Monoclinic LiMn2PbF9 from first principles

The starting structure is that of NaPbFe2F9 (C2/c), with Fe replaced by Mn, and Na replaced by Li.

VASP relaxed the atoms and the lattice in PBE+U, with PBE PAW potentials (Li_sv, F, Mn_pv, Pb_d), a 520 eV cutoff, Gaussian smearing of 0.05 eV, U = 3.9 eV on Mn d and 4×4×3 k-points along the computed cell's own vectors. r2SCAN was run once at that geometry, with no U, from the same starting spins. The spins are collinear and spin–orbit coupling is left out, so no moment has an orbital part. An atom's moment is the part within a sphere round it, so the atoms' moments needn't add up to the cell's. In a test, such moments on V to Ni lay typically 0.2 to 0.4 μB from measured ordered moments. In a test, a search of spin orders like the one below ended with antiparallel spins for three in four known antiferromagnets, and with parallel ones for seven in eight ferromagnets.

Computing times, on virtual CPUs of a shared Intel Xeon server
Method | k-points | Work | Runs | Total CPU time
PBE+U (VASP) | 4×4×3 | 1 cell of 26 atoms, relaxed | 5 | 4.9 h
r2SCAN (VASP) | 4×4×3 | 1 cell of 26 atoms, fixed geometry | 1 | 2.1 h
A total includes any relaxation, mostly from another method's geometry, and further runs for band edges, spin states, other properties or references, whose cells and meshes can differ.

A machine-learned potential finds that the relaxed structure, once disturbed, distorts and gains about 10 meV per atom or more. The atoms moved far, or the cell changed much in shape, as it relaxed. So its bonds may not be those of the starting structure. The PBE+U formation energy is against the pure elements, each relaxed by the same method but with no U on Mn. It includes the fitted corrections of Wang et al. (2021) that the Materials Project uses: −0.462 eV for each F and −1.668 eV for each Mn. In a test on known compounds, such values lay typically 0.05 eV per atom from measured enthalpies, and over 0.18 in one case of ten. It doesn't show whether the crystal is stable against other compounds.

The crystal is monoclinic (C2/c). Its 26-atom cell in JSON:
{"lattice_angstrom": [[3.4001, -6.9848, 0.0683], [3.4001, 6.9848, 0.0683], [-0.2701, 0.0, 7.6322]], "species": ["Li", "Li", "F", "F", "F", "F", "F", "F", "F", "F", "F", "F", "F", "F", "F", "F", "F", "F", "F", "F", "Mn", "Mn", "Mn", "Mn", "Pb", "Pb"], "fractional": [[0.0, 0.5, 0.0], [0.5, 0.0, 0.5], [0.9086, 0.1689, 0.4512], [0.0914, 0.8311, 0.5488], [0.8311, 0.0914, 0.0488], [0.1689, 0.9086, 0.9512], [0.0342, 0.9658, 0.25], [0.9658, 0.0342, 0.75], [0.946, 0.5204, 0.2605], [0.054, 0.4796, 0.7395], [0.4796, 0.054, 0.2395], [0.5204, 0.946, 0.7605], [0.3016, 0.6662, 0.467], [0.6984, 0.3338, 0.533], [0.3338, 0.6984, 0.033], [0.6662, 0.3016, 0.967], [0.7216, 0.6893, 0.9877], [0.2784, 0.3107, 0.0123], [0.3107, 0.2784, 0.5123], [0.6893, 0.7216, 0.4877], [0.0, 0.0, 0.5], [0.0, 0.0, 0.0], [0.0, 0.5, 0.5], [0.5, 0.0, 0.0], [0.563, 0.437, 0.25], [0.437, 0.563, 0.75]]}

Spin moments in μB, in the same order of atoms:
PBE+U: 0.00 0.00 0.01 0.01 0.01 0.01 0.04 0.04 0.00 0.00 0.00 0.00 −0.01 −0.01 −0.01 −0.01 0.02 0.02 0.02 0.02 3.87 3.87 3.84 3.84 0.01 0.01
r2SCAN: 0.00 0.00 0.03 0.03 0.03 0.03 0.05 0.05 0.01 0.01 0.01 0.01 0.01 0.01 0.01 0.01 0.04 0.04 0.04 0.04 3.80 3.80 3.75 3.75 0.01 0.01

Net spin moment of the 26-atom cell: PBE+U gives 16.00 μB, r2SCAN gives 16.00 μB
Formation energy: PBE+U gives −2.824 eV/atom
Volume: PBE+U gives 13.95 Å³ per atom

In PBE+U the state given has parallel spins, and a gap at the computed k-points. Its spins started with sizes of 5 μB on Mn. The crystal was first relaxed from a start with parallel spins, and two other patterns of signs were then tried at that geometry. The first state is the one given. The nearest other had antiparallel spins that don't cancel, with a net moment of 8.00 μB for this cell, and lay 7 meV per atom of Mn above it. So small a difference leaves the true order open. The relaxation kept the symmetry of the atoms and their starting spins. Any distortions of under 0.02 Å were then averaged out.